Computed properties of NbVC (P21/m)

The starting structure is that of Nb2C (P-3m1), with 1/2 of the Nb replaced by V in one ordered arrangement.

PBEsol: plane-wave DFT (GPAW), gave the structure
SevenNet-0: machine-learned potential, relaxed for itself

Computing times, on virtual CPUs of a shared server
Method | k-points | One run
PBEsol (GPAW) | 8×12×7 | 3.3 min on 4 CPUs
SevenNet-0 | n/a | under 1 s on 1 CPU
One run is the wall time to compute the 6-atom cell from scratch, at fixed geometry with those k-points, plus any analysis of its bands, orbitals and charges, which differs between methods.

The density of states is a broadened average over interpolated bands, and can be 20% or more from the value at the Fermi level itself. The formation energy's elemental references include diamond-cubic C.

The crystal is monoclinic (P21/m). Its primitive cell in POSCAR format:
NbVC
1.0
4.75 0 -0.0658
0 2.9931 0
-0.0716 0 5.1934
C V Nb
2 2 2
Direct
0.0091 0.75 0.7393
0.9909 0.25 0.2607
0.2432 0.25 0.587
0.7568 0.75 0.413
0.2558 0.75 0.0949
0.7442 0.25 0.9051

Property | Method and value
Formation energy (eV/atom) | PBEsol gives −0.471, SevenNet-0 gives −0.409
Volume per atom (Å³) | PBEsol gives 12.30, SevenNet-0 gives 12.91
Bulk modulus (GPa) | SevenNet-0 gives 177
Density of states at E_F (states/eV per atom) | PBEsol gives 0.59

It has no band gap in PBEsol, and the states at the Fermi level are mainly V d and Nb d.

At 0 K, SevenNet-0 finds no imaginary vibration in a supercell of 48 atoms.